Magnetic moments of HfNb2Fe2Al6 (Pmmn)

The starting structure is that of Hf3Cr2Ga6 (Pmmn), with Cr replaced by Fe, the Hf on one of its sites replaced by Nb, and Ga replaced by Al.

VASP relaxed the atoms and the lattice in PBE, with PBE PAW potentials (Al, Fe_pv, Nb_pv, Hf_pv), a 520 eV cutoff, Gaussian smearing of 0.1 eV and 5×3×4 k-points along the computed cell's own vectors. The spins are collinear and spin–orbit coupling is left out, so no moment has an orbital part. An atom's moment is the part within a sphere round it, so the atoms' moments needn't add up to the cell's. In a test, such moments on V to Ni lay typically 0.2 to 0.4 μB from measured ordered moments. In a test, a search of spin orders like the one below ended with antiparallel spins for three in four known antiferromagnets, and with parallel ones for seven in eight ferromagnets.

Computing times, on virtual CPUs of a shared Intel Xeon server
Method | k-points | Work | Runs | Total CPU time
PBE (VASP) | 5×3×4 | 1 cell of 22 atoms, relaxed | 4 | 2.5 h
A total includes any relaxation, mostly from another method's geometry, and further runs for band edges, spin states, other properties or references, whose cells and meshes can differ.

The PBE formation energy is against the pure elements, each relaxed by the same method, and has no fitted corrections. In a test on known compounds, such values lay typically 0.05 eV per atom from measured enthalpies, and over 0.18 in one case of ten. It doesn't show whether the crystal is stable against other compounds.

The crystal is orthorhombic (Pmmn). Its 22-atom cell in JSON:
{"lattice_angstrom": [[5.2225, 0.0, 0.0], [0.0, 8.5394, 0.0], [0.0, 0.0, 7.7036]], "species": ["Al", "Al", "Al", "Al", "Al", "Al", "Al", "Al", "Al", "Al", "Al", "Al", "Fe", "Fe", "Fe", "Fe", "Nb", "Nb", "Nb", "Nb", "Hf", "Hf"], "fractional": [[0.5, 0.1796, 0.2407], [0.5, 0.8204, 0.2407], [0.0, 0.3204, 0.7593], [0.0, 0.6796, 0.7593], [0.5, 0.5, 0.6429], [0.0, 0.0, 0.3571], [0.0, 0.5, 0.4434], [0.5, 0.0, 0.5566], [0.2577, 0.5, 0.9638], [0.7423, 0.5, 0.9638], [0.2423, 0.0, 0.0362], [0.7577, 0.0, 0.0362], [0.25, 0.25, 0.5], [0.25, 0.75, 0.5], [0.75, 0.25, 0.5], [0.75, 0.75, 0.5], [0.5, 0.7824, 0.8442], [0.5, 0.2176, 0.8442], [0.0, 0.7176, 0.1558], [0.0, 0.2824, 0.1558], [0.5, 0.5, 0.2868], [0.0, 0.0, 0.7132]]}

Spin moments in μB, in the same order of atoms:
PBE: −0.01 −0.01 −0.01 −0.01 −0.01 −0.01 −0.02 −0.02 0.00 0.00 0.00 0.00 1.70 1.70 1.70 1.70 0.08 0.08 0.08 0.08 −0.06 −0.06

Property | Method and value
Net spin moment of the 22-atom cell | PBE gives 6.87 μB
Formation energy | PBE gives −0.327 eV/atom
Volume | PBE gives 15.62 Å³ per atom

In PBE the state given has parallel spins, and no gap or one of under 0.1 eV. Its spins started with sizes of 3 μB on Fe. The crystal was first relaxed from a start with parallel spins, and two other patterns of signs were then tried at that geometry. The first state is the one given. The nearest other had antiparallel spins that cancel, and lay 8 meV per atom of Fe above it. So small a difference leaves the true order open. The relaxation kept the symmetry of the atoms and their starting spins. Any distortions of under 0.02 Å were then averaged out.